Relaxed structures: HfZrNi4

One point defect at a time was put into HfZrNi4: Ni vacancy; Ni-on-Zr antisite; Hf vacancy. The perfect cell has 24 atoms. Its lattice was held, and the atoms relaxed.

HfZrNi4 (F-43m), relaxed in r2SCAN+rVV10:
{"group": "F-43m", "cell": {"a": 6.867}, "sites": [["Hf", "4a", 0, 0, 0], ["Ni", "16e", 0.1252, 0.1252, 0.6252], ["Zr", "4c", 0.25, 0.25, 0.25]]}

A neutral Ni vacancy in HfZrNi4 (F-43m), 24-atom cell, relaxed in r2SCAN:
{"group": "R3m", "cell": {"a": 9.744, "c": 11.933}, "sites": [["Hf", "3a", 0, 0, 0.0137], ["Hf", "9b", 0.1749, 0.3499, 0.3276], ["Ni", "9b", 0.0832, 0.1664, 0.5382], ["Ni", "9b", 0.1645, 0.0823, 0.2123], ["Ni", "9b", 0.1676, 0.3351, 0.709], ["Ni", "18c", 0.0825, 0.4153, 0.5418], ["Zr", "3a", 0, 0, 0.7669], ["Zr", "9b", 0.1725, 0.3451, 0.0776]]}

A neutral Ni vacancy in HfZrNi4 (F-43m), 24-atom cell, relaxed in PBEsol:
{"group": "R3m", "cell": {"a": 9.692, "c": 11.871}, "sites": [["Hf", "3a", 0, 0, 0.012], ["Hf", "9b", 0.1738, 0.3476, 0.3287], ["Ni", "9b", 0.083, 0.1661, 0.5384], ["Ni", "9b", 0.1647, 0.0823, 0.2127], ["Ni", "9b", 0.168, 0.336, 0.7086], ["Ni", "18c", 0.0826, 0.4155, 0.5413], ["Zr", "3a", 0, 0, 0.7643], ["Zr", "9b", 0.1714, 0.3428, 0.0786]]}

A neutral Ni vacancy in HfZrNi4 (F-43m), 24-atom cell, relaxed in r2SCAN+rVV10:
{"group": "R3m", "cell": {"a": 9.711, "c": 11.893}, "sites": [["Hf", "3a", 0, 0, 0.0122], ["Hf", "9b", 0.1741, 0.3482, 0.3282], ["Ni", "9b", 0.0832, 0.1663, 0.5382], ["Ni", "9b", 0.1645, 0.0823, 0.2124], ["Ni", "9b", 0.1676, 0.3352, 0.7089], ["Ni", "18c", 0.0827, 0.4154, 0.5417], ["Zr", "3a", 0, 0, 0.7648], ["Zr", "9b", 0.172, 0.3441, 0.0783]]}

A neutral Ni-on-Zr antisite in HfZrNi4 (F-43m), 24-atom cell, relaxed in r2SCAN:
{"group": "P-43m", "cell": {"a": 6.89}, "sites": [["Hf", "4e", 0.2207, 0.2207, 0.7793], ["Ni", "1a", 0, 0, 0], ["Ni", "4e", 0.3777, 0.3777, 0.3777], ["Ni", "12i", 0.129, 0.129, 0.3794], ["Zr", "3c", 0, 0.5, 0.5]]}

A neutral Ni-on-Zr antisite in HfZrNi4 (F-43m), 24-atom cell, relaxed in PBEsol:
{"group": "P-43m", "cell": {"a": 6.853}, "sites": [["Hf", "4e", 0.222, 0.222, 0.778], ["Ni", "1a", 0, 0, 0], ["Ni", "4e", 0.3774, 0.3774, 0.3774], ["Ni", "12i", 0.1286, 0.1286, 0.379], ["Zr", "3c", 0, 0.5, 0.5]]}

A neutral Ni-on-Zr antisite in HfZrNi4 (F-43m), 24-atom cell, relaxed in r2SCAN+rVV10:
{"group": "P-43m", "cell": {"a": 6.867}, "sites": [["Hf", "4e", 0.2214, 0.2214, 0.7786], ["Ni", "1a", 0, 0, 0], ["Ni", "4e", 0.3776, 0.3776, 0.3776], ["Ni", "12i", 0.1288, 0.1288, 0.3791], ["Zr", "3c", 0, 0.5, 0.5]]}

A neutral Hf vacancy in HfZrNi4 (F-43m), 24-atom cell, relaxed in r2SCAN:
{"group": "P-43m", "cell": {"a": 6.89}, "sites": [["Hf", "3c", 0, 0.5, 0.5], ["Ni", "4e", 0.3784, 0.3784, 0.6216], ["Ni", "12i", 0.1324, 0.1324, 0.615], ["Zr", "4e", 0.2069, 0.2069, 0.2069]]}

A neutral Hf vacancy in HfZrNi4 (F-43m), 24-atom cell, relaxed in PBEsol:
{"group": "P-43m", "cell": {"a": 6.853}, "sites": [["Hf", "3c", 0, 0.5, 0.5], ["Ni", "4e", 0.3782, 0.3782, 0.6218], ["Ni", "12i", 0.1321, 0.1321, 0.6154], ["Zr", "4e", 0.2074, 0.2074, 0.2074]]}

A neutral Hf vacancy in HfZrNi4 (F-43m), 24-atom cell, relaxed in r2SCAN+rVV10:
{"group": "P-43m", "cell": {"a": 6.867}, "sites": [["Hf", "3c", 0, 0.5, 0.5], ["Ni", "4e", 0.3784, 0.3784, 0.6216], ["Ni", "12i", 0.1324, 0.1324, 0.6151], ["Zr", "4e", 0.2072, 0.2072, 0.2072]]}
